Relaxed structures: TiZrCN

In TiZrCN, one C atom in 8 (next to 3 Ti and 3 Zr) was replaced by B or Ge. All runs used one cell of 32 atoms, in which the atoms and the lattice relaxed.

TiZrCN (R3m), relaxed in r2SCAN (VASP):
{"group": "R3m", "cell": {"a": 3.177, "c": 30.959}, "sites": [["C", "3a", 0, 0, 0.7565], ["C", "3a", 0, 0, 0.9986], ["N", "3a", 0, 0, 0.2438], ["N", "3a", 0, 0, 0.5016], ["Ti", "3a", 0, 0, 0.1275], ["Ti", "3a", 0, 0, 0.8719], ["Zr", "3a", 0, 0, 0.3777], ["Zr", "3a", 0, 0, 0.6225]]}

TiZrCN (R3m), relaxed in PBEsol (VASP):
{"group": "R3m", "cell": {"a": 3.152, "c": 30.691}, "sites": [["C", "3a", 0, 0, 0.7566], ["C", "3a", 0, 0, 0.9987], ["N", "3a", 0, 0, 0.2436], ["N", "3a", 0, 0, 0.5014], ["Ti", "3a", 0, 0, 0.1279], ["Ti", "3a", 0, 0, 0.8718], ["Zr", "3a", 0, 0, 0.3778], ["Zr", "3a", 0, 0, 0.6222]]}

B substituting for C (next to 3 Ti and 3 Zr) in TiZrCN (R3m), 1 in 8, relaxed in r2SCAN (VASP):
{"group": "R3m", "cell": {"a": 6.37, "c": 31.024}, "sites": [["B", "3a", 0, 0, 0.7567], ["C", "3a", 0, 0, 0.998], ["C", "9b", 0.0002, 0.5001, 0.7566], ["C", "9b", 0.0008, 0.5004, 0.9982], ["N", "3a", 0, 0, 0.2438], ["N", "3a", 0, 0, 0.502], ["N", "9b", 0.1668, 0.3336, 0.5771], ["N", "9b", 0.1677, 0.3355, 0.8354], ["Ti", "3a", 0, 0, 0.1272], ["Ti", "3a", 0, 0, 0.8716], ["Ti", "9b", 0.002, 0.501, 0.8719], ["Ti", "9b", 0.0054, 0.5027, 0.128], ["Zr", "3a", 0, 0, 0.3777], ["Zr", "3a", 0, 0, 0.6226], ["Zr", "9b", 0.1669, 0.3338, 0.9558], ["Zr", "9b", 0.168, 0.3359, 0.7105]]}

B substituting for C (next to 3 Ti and 3 Zr) in TiZrCN (R3m), 1 in 8, relaxed in PBEsol (VASP):
{"group": "R3m", "cell": {"a": 6.32, "c": 30.745}, "sites": [["B", "3a", 0, 0, 0.2569], ["C", "3a", 0, 0, 0.4983], ["C", "9b", 0.0002, 0.5001, 0.2566], ["C", "9b", 0.0006, 0.5003, 0.4983], ["N", "3a", 0, 0, 0.0016], ["N", "3a", 0, 0, 0.7437], ["N", "9b", 0.1668, 0.3335, 0.077], ["N", "9b", 0.1676, 0.3352, 0.3351], ["Ti", "3a", 0, 0, 0.3714], ["Ti", "3a", 0, 0, 0.6276], ["Ti", "9b", 0.0023, 0.5011, 0.3718], ["Ti", "9b", 0.0066, 0.5033, 0.6286], ["Zr", "3a", 0, 0, 0.1223], ["Zr", "3a", 0, 0, 0.8779], ["Zr", "9b", 0.1669, 0.3338, 0.4554], ["Zr", "9b", 0.1682, 0.3365, 0.2106]]}

Ge substituting for C (next to 3 Ti and 3 Zr) in TiZrCN (R3m), 1 in 8, relaxed in r2SCAN (VASP):
{"group": "R3m", "cell": {"a": 6.436, "c": 31.282}, "sites": [["C", "3a", 0, 0, 0.4964], ["C", "9b", 0.0009, 0.5005, 0.4975], ["C", "9b", 0.1673, 0.3345, 0.5899], ["Ge", "3a", 0, 0, 0.2586], ["N", "3a", 0, 0, 0.0034], ["N", "3a", 0, 0, 0.7441], ["N", "9b", 0.1677, 0.3354, 0.0773], ["N", "9b", 0.1702, 0.3403, 0.3364], ["Ti", "3a", 0, 0, 0.3718], ["Ti", "3a", 0, 0, 0.6271], ["Ti", "9b", 0.0054, 0.5027, 0.3726], ["Ti", "9b", 0.0323, 0.5162, 0.6305], ["Zr", "3a", 0, 0, 0.122], ["Zr", "3a", 0, 0, 0.877], ["Zr", "9b", 0.1675, 0.335, 0.4548], ["Zr", "9b", 0.173, 0.3461, 0.2076]]}

Ge substituting for C (next to 3 Ti and 3 Zr) in TiZrCN (R3m), 1 in 8, relaxed in PBEsol (VASP):
{"group": "R3m", "cell": {"a": 6.383, "c": 31.007}, "sites": [["C", "3a", 0, 0, 0.0036], ["C", "9b", 0.0008, 0.5004, 0.2434], ["C", "9b", 0.1671, 0.3343, 0.3357], ["Ge", "3a", 0, 0, 0.2411], ["N", "3a", 0, 0, 0.4965], ["N", "3a", 0, 0, 0.7561], ["N", "9b", 0.0018, 0.5009, 0.7562], ["N", "9b", 0.0059, 0.503, 0.4974], ["Ti", "3a", 0, 0, 0.1285], ["Ti", "3a", 0, 0, 0.8724], ["Ti", "9b", 0.1687, 0.3374, 0.4607], ["Ti", "9b", 0.183, 0.366, 0.2021], ["Zr", "3a", 0, 0, 0.3783], ["Zr", "3a", 0, 0, 0.6227], ["Zr", "9b", 0.0017, 0.5008, 0.379], ["Zr", "9b", 0.0134, 0.5067, 0.6258]]}
